Sn3Se4Te2 (P-3m1)

Sn3Se4Te2 was built from Pt3Se4Te2 (P-3m1; itself made from PtSe2 by substitution) by replacing Pt by Sn.

How was it computed?
VASP relaxed the cell in rev-vdW-DF2, with PBE PAW potentials (Se, Sn_d, Te), a 450 eV cutoff, Gaussian smearing of 0.1 eV.

Computing times, on virtual CPUs of a shared server
Method | k-points | One run
rev-vdW-DF2 (VASP) | 9×9×2 | 3.3 min on 8 CPUs
One run is the wall time to compute the 9-atom cell from scratch, at fixed geometry with those k-points, plus any analysis of its bands, orbitals and charges, which differs between methods.

The cell's proportions changed by 26% as it relaxed. The density of states is a broadened average over interpolated bands, and can be 20% or more from the value at the Fermi level itself. In a related crystal, the density of states at E_F still moved on a denser k-mesh.

Where are the atoms?
{"space_group": "P-3m1 (No. 164)", "abc_angstrom": [3.936, 3.936, 18.737], "angles": [90, 90, 120], "sites": [["Se", "2d", 0.3333, 0.6667, 0.4155], ["Se", "2d", 0.6667, 0.3333, 0.2683], ["Te", "2d", 0.3333, 0.6667, 0.0819], ["Sn", "2c", 0, 0, 0.1839], ["Sn", "1b", 0, 0, 0.5]]}

What does the calculation predict?
Formation energy (eV/atom): rev-vdW-DF2 gives −0.236
Volume per atom (Å³): rev-vdW-DF2 gives 27.93
Density of states at E_F (states/eV per atom): rev-vdW-DF2 gives 0.33

It has no band gap in rev-vdW-DF2, and the states at the Fermi level are mainly Te p and Se p.